Crystal record: ZnGeSe2 (P4mm)

This crystal was modelled from SnGeO2 (Cmc21; itself made from SnO by substitution) by replacing O by Se, then replacing Sn by Zn.

How was it computed?
The geometry is from r2SCAN+rVV10 (our DFT code, 500 eV cutoff) under symmetry constraints. Single-point runs followed with LDA (GPAW). Values from rVV10 (our DFT code) follow a separate relaxation.

Computing times, on virtual CPUs of a shared Intel Xeon (Granite Rapids) server
Method | k-points | One run
r2SCAN+rVV10 (our DFT code) | 8×8×9 | 1.9 min on 1 CPU
r2SCAN+rVV10 (VASP) | 8×8×9 | not given
rVV10 (our DFT code) | 8×8×9 | 53 s on 1 CPU
LDA (GPAW) | 8×8×9 | not given
SCAN (VASP) | 8×8×9 | not given
One run is the wall time to compute the 4-atom cell from scratch, at fixed geometry with those k-points, plus any analysis of its bands, orbitals and charges, which differs between methods.

A machine-learned potential finds that this structure, once disturbed, distorts and gains at least 256 meV per atom. The density of states is a broadened average over interpolated bands, and can be 20% or more from the value at the Fermi level itself. The Fermi velocity is from interpolated bands, which at times puts it 10 to 20% too low.

Where are the atoms?
The crystal is tetragonal (P4mm). Its primitive cell in extended XYZ format, in Å:
4
Lattice="3.4738 -3.4738 0 3.4738 3.4738 0 0 0 3.9217" pbc="T T T"
Se 1.737 1.737 2.175
Se 1.737 -1.737 2.175
Ge 0 0 0.976
Zn 3.474 0 2.517

What does the calculation predict?
Property | r2SCAN+rVV10 | rVV10 | LDA
Formation energy (eV/atom) | −0.083 | −0.094 | n/a
Volume per atom (Å³) | 23.66 | 24.96 | n/a
Density of states at E_F (states/eV per atom) | 0.18 | 0.25 | 0.25
Highest phonon at Γ (cm⁻¹) | n/a | 199 | n/a
Mean Fermi velocity (10⁵ m/s) | 5.6 | 5.4 | 5.6

It has no band gap in r2SCAN+rVV10, and the states at the Fermi level are mainly Se p.

What is known of its stability?
At 0 K, rVV10 finds it unstable, with imaginary vibration at the zone centre (down to 41i cm⁻¹).